Relaxed structures from a DFT study of interstitial Mo in ZrO2 (P42/nmc)

They can include metastable forms and reference structures, such as a clean host or a free molecule. Learned potentials proposed many of the starting structures, and made any amorphous part.

A periodic cell (MoO96Zr48, charge +3, atomic moments summing to 0.9 μB), relaxed in r2SCAN:
145
Lattice="0 -7.2017 10.4544 7.2017 -10.8025 0 7.2017 10.8025 0" pbc="T T T"
O 8.134 -6.252 0.228
O 4.468 -2.746 0.224
O 8.079 0.903 0.25
O 11.726 0.903 0.25
O 4.468 4.551 0.228
O 8.136 8.056 0.224
O 4.509 -6.319 0.255
O 8.096 -2.679 0.262
O 11.707 -2.679 0.262
O 0.883 0.902 0.322
O 4.518 0.904 0.321
O 8.096 4.484 0.255
Zr 7.964 -7.95 1.306
Zr 4.502 -4.546 1.31
Zr 8.103 -4.451 1.31
Zr 11.701 -4.451 1.311
Zr 0.762 -1.048 1.304
Zr 4.638 -1.047 1.303
Zr 8.133 -0.887 1.304
Zr 11.671 -0.887 1.305
Mo 2.7 0.902 1.308
Zr 8.131 2.692 1.307
Zr 11.673 2.692 1.307
Zr 4.64 2.853 1.307
Zr 8.101 6.257 1.309
O 9.903 -8.082 2.291
O 2.7 -0.917 2.293
O 6.26 -8.124 2.387
O 2.701 -4.475 2.351
O 6.303 -4.5 2.352
O 9.902 -4.521 2.361
O 6.343 -0.872 2.385
O 9.902 -0.898 2.367
O 13.461 -0.873 2.386
O 6.343 2.679 2.388
O 9.902 2.702 2.36
O 6.301 6.302 2.351
O 8.229 -9.901 2.837
O 4.374 0.9 2.836
O 4.493 -6.291 2.867
O 8.086 -6.325 2.868
O 0.883 -2.674 2.863
O 4.518 -2.674 2.861
O 8.109 -2.706 2.873
O 11.696 -2.707 2.873
O 8.108 0.902 2.876
O 11.696 0.902 2.876
O 4.517 4.477 2.868
O 8.11 4.512 2.867
Zr 6.303 -9.904 3.914
Zr 2.701 -6.313 3.926
Zr 6.282 -6.295 3.94
Zr 9.902 -6.252 3.921
Zr 2.701 -2.747 3.918
Zr 6.316 -2.698 3.942
Zr 9.902 -2.684 3.923
Zr 13.488 -2.698 3.943
Zr 6.3 0.897 3.914
Zr 9.902 0.904 3.923
Zr 6.321 4.507 3.94
Zr 2.701 0.9 4.185
O 6.34 -11.692 4.968
O 6.329 -8.109 4.973
O 9.903 -8.046 5.002
O 2.701 -4.508 4.959
O 6.294 -4.497 4.975
O 9.902 -4.483 4.968
O 13.511 -4.498 4.975
O 2.701 -0.952 5.01
O 6.263 -0.89 4.967
O 9.903 -0.89 4.982
O 6.274 2.693 4.973
O 9.902 2.688 4.97
O 4.541 -9.906 5.467
O 8.141 -9.901 5.505
O 4.513 -6.309 5.474
O 8.098 -6.277 5.489
O 11.706 -6.277 5.489
O 0.894 -2.714 5.479
O 4.507 -2.714 5.479
O 8.088 -2.685 5.483
O 11.716 -2.686 5.483
O 4.462 0.901 5.505
O 8.062 0.896 5.466
O 8.09 4.493 5.474
Zr 4.535 -8.118 6.514
Zr 8.103 -8.068 6.549
Zr 11.702 -8.069 6.549
Zr 0.863 -4.499 6.519
Zr 4.538 -4.499 6.519
Zr 8.109 -4.481 6.535
Zr 11.696 -4.482 6.536
Zr 8.11 -0.89 6.535
Zr 11.696 -0.89 6.534
Zr 8.068 2.684 6.514
Zr 8.099 -11.735 6.554
Zr 4.504 -0.933 6.554
O 6.295 -11.706 7.585
O 9.902 -11.738 7.606
O 2.701 -8.065 7.561
O 6.317 -8.103 7.589
O 9.902 -8.096 7.597
O 2.701 -4.527 7.563
O 6.324 -4.488 7.589
O 9.902 -4.51 7.585
O 13.482 -4.488 7.59
O 6.308 -0.904 7.585
O 9.903 -0.854 7.589
O 6.286 2.7 7.589
O 8.104 -13.52 8.095
O 4.496 -9.871 8.089
O 8.107 -9.918 8.103
O 0.851 -6.295 8.063
O 4.551 -6.295 8.063
O 8.1 -6.307 8.104
O 11.705 -6.308 8.105
O 4.499 -2.717 8.095
O 8.117 -2.684 8.095
O 11.689 -2.684 8.095
O 4.496 0.884 8.103
O 8.107 0.931 8.089
Zr 2.701 -6.298 8.886
Zr 6.29 -13.483 9.125
Zr 6.308 -9.917 9.122
Zr 9.902 -9.896 9.145
Zr 9.902 -6.303 9.148
Zr 6.314 -2.68 9.125
Zr 9.903 -2.704 9.148
Zr 6.295 0.885 9.121
Zr 2.701 -9.912 9.151
Zr 6.331 -6.299 9.152
Zr 13.475 -6.3 9.152
Zr 2.701 -2.683 9.159
O 6.331 -15.286 10.206
O 6.301 -11.7 10.19
O 9.902 -11.681 10.194
O 6.271 -8.115 10.205
O 9.902 -8.089 10.214
O 13.532 -8.116 10.206
O 2.701 -7.974 10.23
O 2.7 -4.623 10.23
O 6.273 -4.483 10.206
O 9.903 -4.511 10.207
O 6.302 -0.897 10.19
O 9.903 -0.917 10.183

A periodic cell (MoO96Zr48, charge +5, atomic moments summing to 0.9 μB), relaxed in r2SCAN:
145
Lattice="0 -7.2017 10.4544 7.2017 -10.8025 0 7.2017 10.8025 0" pbc="T T T"
O 4.534 -6.359 0.242
O 8.173 -6.219 0.205
O 4.417 -2.781 0.199
O 8.044 0.897 0.233
O 11.761 0.899 0.234
O 8.067 4.443 0.242
O 4.435 4.582 0.203
O 8.181 8.023 0.198
O 8.057 -2.649 0.264
O 11.752 -2.648 0.265
O 0.904 0.904 0.514
O 4.498 0.903 0.512
Zr 7.91 -7.869 1.297
Zr 4.501 -4.589 1.297
Zr 8.103 -4.414 1.307
Zr 11.701 -4.413 1.305
Zr 0.714 -1.132 1.291
Zr 4.686 -1.133 1.29
Zr 8.137 -0.871 1.325
Zr 11.668 -0.871 1.325
Mo 2.701 0.904 1.32
Zr 8.136 2.67 1.322
Zr 11.667 2.67 1.323
Zr 4.694 2.933 1.297
Zr 8.102 6.212 1.296
O 9.904 -8.096 2.129
O 2.699 -0.892 2.149
O 2.699 -4.472 2.344
O 6.255 -8.137 2.403
O 6.3 -4.506 2.355
O 9.903 -4.52 2.374
O 6.341 -0.861 2.4
O 9.903 -0.901 2.381
O 13.464 -0.855 2.4
O 6.346 2.659 2.403
O 9.901 2.689 2.368
O 6.303 6.296 2.357
O 4.506 -2.653 2.848
O 0.894 -2.649 2.849
O 8.344 -9.889 2.922
O 8.097 -6.351 2.86
O 4.49 -6.301 2.857
O 8.106 -2.702 2.868
O 11.699 -2.7 2.867
O 4.258 0.906 2.92
O 8.107 0.895 2.869
O 11.697 0.898 2.869
O 4.507 4.447 2.86
O 8.11 4.499 2.856
Zr 6.315 -9.91 3.938
Zr 2.699 -6.342 3.932
Zr 6.277 -6.29 3.947
Zr 2.7 -2.801 3.938
Zr 9.903 -2.654 3.92
Zr 6.288 0.894 3.937
Zr 9.902 0.903 3.919
Zr 6.325 4.514 3.947
Zr 9.903 -6.198 3.95
Zr 6.312 -2.699 3.951
Zr 13.492 -2.701 3.951
Zr 2.7 0.888 4.312
O 2.702 -4.538 4.949
O 6.37 -11.7 4.978
O 6.362 -8.102 4.98
O 9.901 -8.018 5.001
O 6.3 -4.498 4.98
O 13.504 -4.498 4.981
O 9.902 -4.446 4.983
O 2.7 -0.994 5.027
O 6.231 -0.897 4.976
O 9.902 -0.875 4.999
O 6.241 2.701 4.981
O 9.9 2.669 4.968
O 4.585 -9.907 5.442
O 8.014 0.895 5.443
O 4.522 -6.324 5.468
O 8.114 -6.253 5.476
O 11.69 -6.253 5.476
O 0.893 -2.74 5.463
O 4.508 -2.739 5.462
O 8.077 -2.668 5.471
O 11.726 -2.668 5.47
O 8.079 4.48 5.469
O 8.132 -9.907 5.562
O 4.471 0.897 5.562
Zr 4.556 -8.134 6.512
Zr 8.104 -8.042 6.54
Zr 11.701 -8.041 6.539
Zr 0.841 -4.508 6.519
Zr 4.558 -4.507 6.517
Zr 8.113 -4.46 6.526
Zr 11.688 -4.459 6.527
Zr 8.108 -0.883 6.533
Zr 11.7 -0.88 6.533
Zr 8.048 2.668 6.513
Zr 8.092 -11.766 6.563
Zr 4.513 -0.962 6.564
O 2.701 -8.079 7.524
O 2.7 -4.529 7.517
O 9.904 -11.796 7.624
O 6.29 -11.718 7.595
O 6.337 -8.113 7.597
O 9.902 -8.106 7.608
O 6.345 -4.484 7.596
O 9.901 -4.512 7.598
O 13.458 -4.484 7.596
O 6.314 -0.916 7.595
O 9.902 -0.799 7.592
O 6.266 2.692 7.598
O 8.092 -13.537 8.081
O 8.119 -9.954 8.121
O 4.508 -9.866 8.069
O 0.817 -6.299 8.066
O 4.585 -6.3 8.065
O 8.113 -6.313 8.086
O 11.69 -6.313 8.087
O 4.511 -2.738 8.079
O 8.134 -2.67 8.08
O 11.67 -2.669 8.08
O 4.487 0.847 8.122
O 8.096 0.94 8.069
Zr 2.701 -6.299 8.772
Zr 6.274 -13.48 9.107
Zr 2.701 -9.972 9.112
Zr 6.323 -9.927 9.107
Zr 9.904 -9.866 9.146
Zr 6.369 -6.305 9.13
Zr 9.901 -6.314 9.136
Zr 13.435 -6.301 9.13
Zr 6.327 -2.679 9.107
Zr 2.701 -2.63 9.126
Zr 6.283 0.875 9.108
Zr 9.902 -2.755 9.15
O 6.396 -15.297 10.202
O 6.294 -11.704 10.195
O 9.906 -11.639 10.207
O 6.204 -8.11 10.203
O 9.905 -8.076 10.237
O 13.599 -8.108 10.201
O 2.699 -7.844 10.195
O 2.702 -4.748 10.181
O 6.21 -4.497 10.201
O 9.9 -4.539 10.227
O 9.899 -0.97 10.175
O 6.308 -0.903 10.196

A periodic cell (MoO40Zr20, charge +4), relaxed in r2SCAN:
61
Lattice="3.6008 7.2017 -5.2272 3.6008 7.2017 5.2272 7.2017 -3.6008 -5.2272" pbc="T T T"
O 9.836 2.665 -8.016
O 8.084 4.514 -7.63
Zr 9.931 4.424 -6.603
Zr 6.253 4.511 -6.535
O 6.264 2.69 -5.463
O 6.063 6.449 -5.497
O 9.927 2.695 -5.448
O 9.972 6.251 -5.438
O 13.614 9.918 -5.434
O 8.094 0.96 -5.107
O 4.507 4.432 -5.059
O 8.086 4.445 -5.096
O 11.689 8.161 -5.038
O 8.02 7.907 -4.88
Zr 7.84 -0.648 -3.963
Zr 4.581 2.679 -3.942
Zr 8.106 2.704 -3.936
Zr 8.38 6.047 -3.935
Zr 4.388 6.146 -3.918
Zr 11.759 6.372 -3.936
Mo 6.273 8.064 -3.934
Zr 11.686 9.883 -3.863
Zr 8.17 10.005 -3.929
O 6.476 6.314 -3.051
O 6.093 9.791 -2.991
O 2.745 2.699 -2.869
O 6.266 -0.974 -2.787
O 9.875 2.642 -2.828
O 6.331 2.741 -2.835
O 9.959 6.328 -2.777
O 9.926 9.894 -2.806
O 4.572 0.88 -2.408
O 8.06 0.895 -2.425
O 8.153 4.481 -2.415
O 4.531 4.562 -2.414
O 4.651 7.825 -2.363
O 11.704 8.061 -2.404
O 7.941 8.258 -2.409
O 8.05 11.605 -2.425
Zr 2.721 0.885 -1.596
Zr 9.859 8.152 -1.373
Zr 6.33 0.845 -1.296
Zr 6.308 4.404 -1.294
Zr 2.722 4.481 -1.308
Zr 9.896 4.518 -1.284
Zr 6.291 11.771 -1.287
Zr 6.295 8.094 -1.035
O 6.353 6.213 -0.251
O 2.837 2.533 -0.229
O 6.16 2.641 -0.216
O 9.823 6.331 -0.214
O 6.243 9.962 -0.237
O 8.093 4.404 0.192
O 4.47 4.526 0.175
O 4.549 8.093 0.281
O 8.05 8.087 0.261
O 0.893 1.05 0.41
Zr 8.052 6.192 1.281
Zr 4.424 6.288 1.288
O 6.261 6.272 2.347
O 4.448 8.086 2.847

A periodic cell (MoO96Zr48, charge +5, atomic moments summing to 0.9 μB), relaxed in r2SCAN:
145
Lattice="0 -7.2017 10.4544 7.2017 -10.8025 0 7.2017 10.8025 0" pbc="T T T"
O 4.537 -6.328 0.243
O 8.115 -6.135 0.169
O 4.416 -2.735 0.218
O 11.764 -2.637 0.249
O 8.079 0.919 0.213
O 11.757 0.917 0.217
O 8.026 4.43 0.24
O 4.449 4.554 0.241
O 8.076 7.966 0.218
O 8.081 -2.636 0.257
O 4.284 0.766 0.374
O 0.911 1.005 0.506
Zr 7.889 -7.766 1.248
Zr 4.508 -4.569 1.299
Zr 8.121 -4.37 1.332
Zr 11.706 -4.414 1.283
Zr 0.691 -1.156 1.296
Zr 4.786 -1.136 1.341
Zr 8.188 -0.851 1.298
Zr 11.669 -0.859 1.298
Mo 2.616 0.841 1.307
Zr 8.159 2.672 1.335
Zr 11.683 2.694 1.31
Zr 4.66 2.874 1.315
Zr 8.102 6.187 1.312
O 2.803 -0.872 2.121
O 9.764 -8.29 2.238
O 6.283 -8.127 2.387
O 2.706 -4.475 2.365
O 6.314 -4.492 2.354
O 9.92 -4.541 2.378
O 6.424 -0.893 2.428
O 9.924 -0.893 2.383
O 13.415 -0.931 2.391
O 6.362 2.694 2.377
O 9.924 2.706 2.368
O 6.294 6.256 2.365
O 8.117 -6.333 2.84
O 0.916 -2.636 2.849
O 8.252 -10.179 2.938
O 4.513 -6.29 2.856
O 4.532 -2.65 2.868
O 8.14 -2.725 2.876
O 11.695 -2.742 2.865
O 4.401 0.94 2.861
O 8.131 0.923 2.859
O 11.718 0.911 2.858
O 4.461 4.35 2.865
O 8.127 4.5 2.869
Zr 6.336 -9.932 3.914
Zr 2.719 -6.331 3.926
Zr 13.491 -2.697 3.949
Zr 9.928 -2.648 3.925
Zr 6.312 0.911 3.931
Zr 9.928 0.912 3.929
Zr 6.318 4.511 3.94
Zr 6.293 -6.3 3.956
Zr 9.897 -6.175 3.982
Zr 2.717 -2.807 3.96
Zr 6.346 -2.701 3.976
Zr 2.723 0.906 4.221
O 6.384 -11.699 4.976
O 6.378 -8.122 4.964
O 9.913 -8.024 4.981
O 2.726 -4.545 4.976
O 6.32 -4.503 4.986
O 13.515 -4.495 4.978
O 9.905 -4.428 5.004
O 2.736 -0.976 4.98
O 6.244 -0.88 4.983
O 9.912 -0.873 4.998
O 6.254 2.701 4.976
O 9.923 2.686 4.966
O 4.572 -9.908 5.452
O 8.187 -9.899 5.542
O 4.558 -6.324 5.466
O 8.129 -6.256 5.468
O 11.695 -6.245 5.469
O 0.925 -2.735 5.462
O 4.524 -2.736 5.478
O 8.071 -2.659 5.481
O 11.743 -2.658 5.468
O 4.463 0.905 5.528
O 8.052 0.908 5.452
O 8.078 4.485 5.472
Zr 8.11 -11.749 6.54
Zr 4.544 -8.131 6.508
Zr 8.124 -8.061 6.529
Zr 11.71 -8.053 6.532
Zr 0.861 -4.508 6.527
Zr 4.553 -4.513 6.526
Zr 8.121 -4.453 6.535
Zr 11.703 -4.453 6.528
Zr 4.517 -0.939 6.549
Zr 8.101 -0.87 6.543
Zr 11.683 -0.875 6.543
Zr 8.066 2.686 6.52
O 2.709 -8.042 7.525
O 2.711 -4.537 7.543
O 6.301 -11.692 7.584
O 9.911 -11.747 7.602
O 6.338 -8.092 7.588
O 9.916 -8.098 7.593
O 6.345 -4.501 7.604
O 9.912 -4.492 7.6
O 13.472 -4.474 7.591
O 6.312 -0.909 7.605
O 9.892 -0.832 7.602
O 6.28 2.727 7.594
O 8.107 -13.522 8.072
O 4.486 -9.852 8.086
O 8.115 -9.917 8.11
O 0.843 -6.269 8.089
O 4.576 -6.297 8.071
O 8.139 -6.301 8.065
O 11.696 -6.291 8.07
O 4.505 -2.731 8.088
O 8.114 -2.686 8.093
O 11.679 -2.654 8.075
O 4.504 0.884 8.098
O 8.096 0.946 8.073
Zr 2.72 -6.292 8.85
Zr 6.283 -13.433 9.094
Zr 6.311 -9.907 9.096
Zr 9.914 -9.874 9.117
Zr 6.395 -6.31 9.079
Zr 9.92 -6.282 9.134
Zr 13.44 -6.28 9.104
Zr 2.713 -2.652 9.137
Zr 6.304 -2.7 9.131
Zr 9.901 -2.712 9.135
Zr 6.29 0.871 9.121
Zr 2.672 -9.919 9.153
O 2.404 -7.969 10.131
O 6.378 -15.261 10.19
O 6.254 -11.658 10.186
O 9.941 -11.639 10.201
O 6.239 -8.081 10.223
O 9.914 -8.069 10.219
O 13.616 -8.075 10.205
O 2.696 -4.603 10.209
O 6.124 -4.564 10.212
O 9.916 -4.506 10.222
O 6.255 -0.922 10.189
O 9.884 -0.947 10.2

A periodic cell (MoO40Zr20, charge +5, atomic moments summing to 0.9 μB), relaxed in r2SCAN:
61
Lattice="3.6008 7.2017 -5.2272 3.6008 7.2017 5.2272 7.2017 -3.6008 -5.2272" pbc="T T T"
O 9.879 2.663 -7.984
O 8.057 4.507 -7.642
Zr 9.863 4.53 -6.583
Zr 6.331 4.494 -6.467
O 9.921 6.332 -5.585
O 9.945 2.769 -5.358
O 13.501 9.813 -5.366
O 6.275 2.779 -5.31
O 6.363 6.202 -5.313
O 11.688 8.17 -5.062
O 8.093 0.91 -4.994
O 4.459 4.491 -4.992
O 8.176 4.482 -5.005
O 8.08 8.113 -4.976
Zr 11.726 6.293 -4.376
Zr 4.473 2.725 -3.875
Zr 8.105 2.675 -3.911
Zr 8.163 6.24 -3.875
Zr 4.528 6.31 -3.918
Zr 11.74 9.953 -3.942
Zr 8.132 -0.917 -3.806
Zr 8.239 9.867 -3.826
O 6.286 -0.967 -2.962
O 2.574 2.639 -2.971
O 10.072 6.17 -2.981
O 6.379 9.908 -2.95
O 6.302 2.676 -2.776
O 9.95 2.697 -2.767
O 6.324 6.285 -2.778
O 9.99 9.798 -2.71
O 4.56 0.868 -2.385
O 8.147 0.868 -2.392
O 4.526 4.471 -2.4
O 8.071 4.477 -2.409
O 4.51 8.098 -2.385
O 8.128 8.055 -2.384
O 8.202 11.659 -2.41
O 11.713 7.964 -2.292
Mo 11.723 6.233 -1.619
Zr 6.403 11.654 -1.357
Zr 6.385 1.011 -1.327
Zr 9.714 4.23 -1.264
Zr 6.298 4.486 -1.32
Zr 6.285 7.968 -1.33
Zr 2.959 0.655 -1.192
Zr 2.883 4.742 -1.232
Zr 9.727 8.314 -1.168
O 2.488 2.694 -0.479
O 10.15 6.271 -0.486
O 6.327 9.851 -0.356
O 6.323 2.758 -0.13
O 6.313 6.218 -0.135
O 0.947 0.879 0.25
O 4.407 4.453 0.226
O 8.226 4.523 0.217
O 4.555 8.012 0.168
O 8.168 8.061 0.243
Zr 4.516 6.244 1.297
Zr 8.027 6.305 1.394
O 6.285 6.355 2.509
O 4.535 8.096 2.979

A periodic cell (MoO96Zr48, charge +5, atomic moments summing to 0.9 μB), relaxed in r2SCAN:
145
Lattice="0 -7.2017 10.4544 7.2017 -10.8025 0 7.2017 10.8025 0" pbc="T T T"
O 11.7 -2.782 0.245
O 11.703 1.017 0.222
O 8.107 -6.302 0.287
O 4.502 -6.233 0.272
O 4.503 -2.673 0.284
O 8.183 -2.68 0.289
O 0.821 0.892 0.291
O 4.501 0.883 0.263
O 8.182 0.895 0.292
O 4.5 4.447 0.264
O 8.095 4.5 0.291
O 8.019 8.121 0.291
Zr 11.701 -0.873 0.903
Zr 8.102 -8.098 1.308
Zr 11.702 -4.603 1.291
Zr 4.5 -4.455 1.327
Zr 8.085 -4.501 1.294
Zr 0.88 -0.893 1.337
Zr 4.502 -0.895 1.326
Zr 8.122 -0.893 1.336
Zr 4.504 2.663 1.337
Zr 8.109 2.705 1.312
Zr 11.704 2.831 1.282
Zr 8.115 6.301 1.3
O 10.047 -0.986 2.294
O 13.358 -0.965 2.296
O 6.27 -8.183 2.416
O 9.908 -8.11 2.386
O 2.715 -4.504 2.389
O 6.283 -4.505 2.384
O 9.907 -4.44 2.411
O 2.7 -0.886 2.399
O 6.303 -0.891 2.401
O 9.935 2.623 2.422
O 6.303 2.691 2.391
O 6.297 6.361 2.416
O 8.129 -9.923 2.891
O 4.501 -6.312 2.889
O 8.093 -6.311 2.902
O 0.966 -2.696 2.88
O 4.501 -2.676 2.885
O 8.031 -2.702 2.877
O 4.504 0.897 2.872
O 8.082 0.87 2.893
O 4.503 4.503 2.865
O 8.11 4.494 2.902
O 11.697 0.783 3.016
O 11.706 -2.7 3.056
Mo 11.702 -0.955 3.69
Zr 9.903 -6.412 3.943
Zr 2.749 -2.643 3.946
Zr 6.251 -2.648 3.948
Zr 2.741 0.87 3.931
Zr 6.267 0.867 3.929
Zr 6.304 4.385 3.947
Zr 6.484 -9.631 4.01
Zr 2.701 -6.167 3.955
Zr 6.3 -6.173 3.954
Zr 9.67 -2.971 3.984
Zr 13.73 -2.971 3.993
Zr 9.724 1.176 4.021
O 6.07 -11.696 4.791
O 10.13 -0.904 4.789
O 9.819 -8.168 4.994
O 9.902 -4.621 5.05
O 2.629 -4.413 5.018
O 6.368 -4.417 5.017
O 6.389 2.631 4.995
O 6.286 -7.967 5.055
O 13.501 -4.625 5.051
O 2.646 -0.887 5.052
O 6.357 -0.889 5.052
O 9.911 2.843 5.058
O 7.958 -13.465 5.522
O 7.943 -9.921 5.526
O 11.704 -6.373 5.478
O 8.095 -6.289 5.533
O 4.498 -6.207 5.513
O 4.504 -2.662 5.493
O 8.241 -2.664 5.518
O 4.5 0.889 5.473
O 8.263 0.88 5.529
O 8.106 4.513 5.534
O 4.489 -9.865 5.558
O 11.71 -2.704 5.564
Zr 8.18 -11.691 6.646
Zr 8.1 -8.062 6.602
Zr 11.703 -8.121 6.593
Zr 4.498 -8.039 6.58
Zr 0.913 -4.523 6.605
Zr 4.501 -4.452 6.599
Zr 8.095 -4.523 6.602
Zr 11.704 -4.544 6.558
Zr 4.501 -0.875 6.577
Zr 8.022 -0.891 6.644
Zr 8.098 2.739 6.602
Zr 11.702 -0.891 6.71
O 6.338 -11.701 7.576
O 9.896 -8.077 7.578
O 2.713 -4.497 7.634
O 6.292 -4.497 7.63
O 9.903 -4.468 7.636
O 13.5 -4.469 7.636
O 9.864 -0.901 7.576
O 6.305 2.731 7.582
O 9.935 -11.683 7.657
O 2.706 -8.117 7.653
O 6.294 -8.117 7.653
O 6.269 -0.883 7.657
O 8.133 -13.478 8.124
O 8.117 -9.922 8.127
O 0.914 -6.275 8.121
O 4.503 -6.312 8.129
O 8.092 -6.276 8.12
O 11.701 -6.273 8.09
O 4.503 -2.697 8.124
O 8.069 -2.675 8.123
O 4.502 0.922 8.104
O 8.08 0.883 8.129
O 4.499 -9.95 8.171
O 11.7 -2.634 8.165
Zr 9.899 -6.215 9.142
Zr 13.507 -6.221 9.141
Zr 6.324 -13.466 9.164
Zr 2.683 -9.866 9.179
Zr 6.314 -9.867 9.181
Zr 9.902 -9.95 9.171
Zr 2.712 -6.317 9.185
Zr 6.293 -6.316 9.184
Zr 2.709 -2.743 9.193
Zr 6.293 -2.743 9.194
Zr 9.878 -2.661 9.164
Zr 6.299 0.847 9.175
O 9.965 -8.078 10.118
O 13.438 -8.085 10.12
O 6.306 -15.242 10.243
O 6.352 -11.667 10.222
O 2.665 -4.533 10.246
O 6.337 -4.532 10.249
O 9.898 -4.437 10.246
O 9.85 -0.863 10.224
O 9.911 -11.746 10.251
O 2.644 -8.098 10.266
O 6.358 -8.094 10.267
O 6.291 -0.947 10.254

A periodic cell (MoO40Zr20, charge +6), relaxed in HSE06:
61
Lattice="3.6008 7.2017 -5.2272 3.6008 7.2017 5.2272 7.2017 -3.6008 -5.2272" pbc="T T T"
O 9.779 2.639 -7.959
O 8.087 4.516 -7.638
Zr 9.938 4.455 -6.562
Zr 6.3 4.565 -6.522
O 6.22 6.474 -5.588
O 6.247 2.717 -5.449
O 9.914 2.685 -5.422
O 9.877 6.335 -5.44
O 13.579 9.938 -5.38
O 8.043 0.992 -5.128
O 8.094 4.476 -5.089
O 11.706 8.177 -5.084
O 4.478 4.435 -5.042
O 7.864 8.098 -4.782
O 4.557 8.052 -4.685
Zr 7.876 -0.654 -4.035
Zr 8.1 2.735 -3.994
Zr 11.754 6.404 -3.967
Mo 6.221 8 -3.951
Zr 4.632 2.643 -3.925
Zr 8.391 6.102 -3.932
Zr 11.652 9.878 -3.868
Zr 8.274 10.106 -3.886
Zr 4.208 6.005 -3.845
O 6.308 6.348 -3.194
O 6.243 9.643 -3.112
O 2.739 2.675 -2.949
O 6.308 -0.988 -2.818
O 6.388 2.673 -2.793
O 9.804 2.708 -2.785
O 9.976 6.271 -2.8
O 9.911 9.887 -2.764
O 8.17 0.772 -2.491
O 4.605 0.886 -2.391
O 4.51 4.491 -2.398
O 8.047 4.597 -2.445
O 11.665 8.04 -2.438
O 8.038 11.65 -2.422
O 4.658 7.847 -2.285
O 7.949 8.012 -2.349
Zr 2.711 0.894 -1.699
Zr 6.426 0.852 -1.411
Zr 9.805 4.492 -1.376
Zr 2.635 4.446 -1.295
Zr 9.834 8.12 -1.341
Zr 6.27 4.367 -1.237
Zr 6.309 11.803 -1.241
Zr 6.295 8.071 -0.968
O 2.507 2.539 -0.326
O 6.311 6.184 -0.267
O 6.229 9.962 -0.302
O 6.157 2.602 -0.17
O 9.908 6.258 -0.219
O 8.06 4.388 0.171
O 4.432 4.493 0.186
O 4.495 8.118 0.296
O 8.09 8.055 0.278
Zr 8.079 6.158 1.288
Zr 4.378 6.32 1.312
O 6.27 6.283 2.287
O 4.421 8.018 2.868

A periodic cell (MoO40Zr20, charge +5, net moment 1 μB), relaxed in HSE06:
61
Lattice="3.6008 7.2017 -5.2272 3.6008 7.2017 5.2272 7.2017 -3.6008 -5.2272" pbc="T T T"
O 9.807 2.633 -8.013
O 8.084 4.511 -7.629
Zr 9.936 4.432 -6.591
Zr 6.271 4.535 -6.527
O 6.238 2.702 -5.472
O 6.054 6.417 -5.544
O 9.921 2.69 -5.446
O 9.909 6.288 -5.447
O 13.6 9.92 -5.416
O 8.064 0.987 -5.117
O 8.075 4.46 -5.082
O 11.695 8.165 -5.062
O 4.453 4.411 -5.038
O 7.885 7.963 -4.866
Zr 7.858 -0.643 -4.014
Zr 8.1 2.721 -3.959
Zr 4.593 2.641 -3.934
Zr 4.295 6.055 -3.896
Zr 8.379 6.073 -3.938
Zr 11.756 6.383 -3.944
Mo 6.23 8.03 -3.934
Zr 11.669 9.878 -3.871
Zr 8.219 10.059 -3.917
O 6.406 6.345 -3.118
O 6.132 9.681 -3.018
O 2.738 2.673 -2.894
O 6.294 -0.974 -2.82
O 6.349 2.689 -2.822
O 9.845 2.69 -2.811
O 9.959 6.285 -2.801
O 9.911 9.895 -2.813
O 8.113 0.837 -2.464
O 4.574 0.862 -2.402
O 4.519 4.53 -2.407
O 8.097 4.534 -2.428
O 11.68 8.042 -2.419
O 7.961 8.163 -2.398
O 8.031 11.602 -2.425
O 4.63 7.787 -2.305
Zr 2.719 0.877 -1.619
Zr 6.375 0.843 -1.366
Zr 9.836 8.141 -1.364
Zr 6.281 4.391 -1.269
Zr 2.672 4.462 -1.301
Zr 9.853 4.501 -1.336
Zr 6.294 11.772 -1.261
Zr 6.285 8.082 -1.016
O 2.688 2.565 -0.253
O 6.34 6.203 -0.266
O 6.221 9.946 -0.26
O 6.131 2.613 -0.206
O 9.872 6.298 -0.228
O 8.07 4.391 0.183
O 4.47 4.514 0.194
O 4.525 8.102 0.295
O 8.062 8.064 0.258
O 0.926 0.969 0.493
Zr 8.064 6.174 1.283
Zr 4.402 6.311 1.302
O 6.264 6.275 2.318
O 4.447 8.061 2.873

A periodic cell (MoO40Zr20, charge +4), relaxed in HSE06:
61
Lattice="3.6008 7.2017 -5.2272 3.6008 7.2017 5.2272 7.2017 -3.6008 -5.2272" pbc="T T T"
O 9.894 2.716 -8.007
O 8.078 4.499 -7.616
Zr 6.296 4.458 -6.542
Zr 9.864 4.505 -6.54
O 6.303 2.672 -5.465
O 9.904 2.728 -5.464
O 13.529 9.827 -5.456
O 9.927 6.27 -5.433
O 6.312 6.662 -5.443
O 8.12 0.91 -5.072
O 4.64 4.494 -5.061
O 8.088 4.489 -5.073
O 11.627 8.145 -4.996
O 8.248 8.11 -4.763
Zr 8.104 2.698 -3.951
Zr 7.943 -0.768 -3.919
Zr 4.59 2.726 -3.934
Zr 4.377 6.144 -3.933
Zr 8.263 6.168 -3.919
Zr 11.68 6.388 -3.919
Mo 6.304 8.103 -3.925
Zr 11.706 9.9 -3.901
Zr 8.231 10.058 -3.934
O 6.321 6.162 -3.083
O 6.287 10.046 -3.089
O 9.861 2.619 -2.858
O 2.711 2.684 -2.899
O 6.347 2.782 -2.859
O 6.296 -1.034 -2.789
O 9.912 6.435 -2.79
O 9.915 9.888 -2.782
O 4.609 0.908 -2.404
O 8.028 0.88 -2.395
O 4.475 4.483 -2.418
O 8.181 4.52 -2.396
O 4.865 8.088 -2.405
O 7.748 8.121 -2.403
O 11.731 8.103 -2.389
O 8.132 11.719 -2.418
Zr 2.704 0.9 -1.723
Zr 6.328 4.485 -1.397
Zr 6.278 11.715 -1.396
Zr 2.709 4.54 -1.313
Zr 9.94 8.096 -1.314
Zr 6.315 0.92 -1.228
Zr 9.893 4.478 -1.226
Zr 6.305 8.1 -0.898
O 2.695 2.34 -0.22
O 6.281 2.773 -0.23
O 6.314 6.193 -0.217
O 9.882 6.331 -0.207
O 6.296 10.007 -0.219
O 4.367 4.507 0.166
O 8.183 4.456 0.232
O 4.522 8.108 0.277
O 8.085 8.092 0.278
O 0.759 0.891 0.463
Zr 8.129 6.213 1.31
Zr 4.416 6.272 1.294
O 6.294 6.315 2.331
O 4.398 8.093 2.823
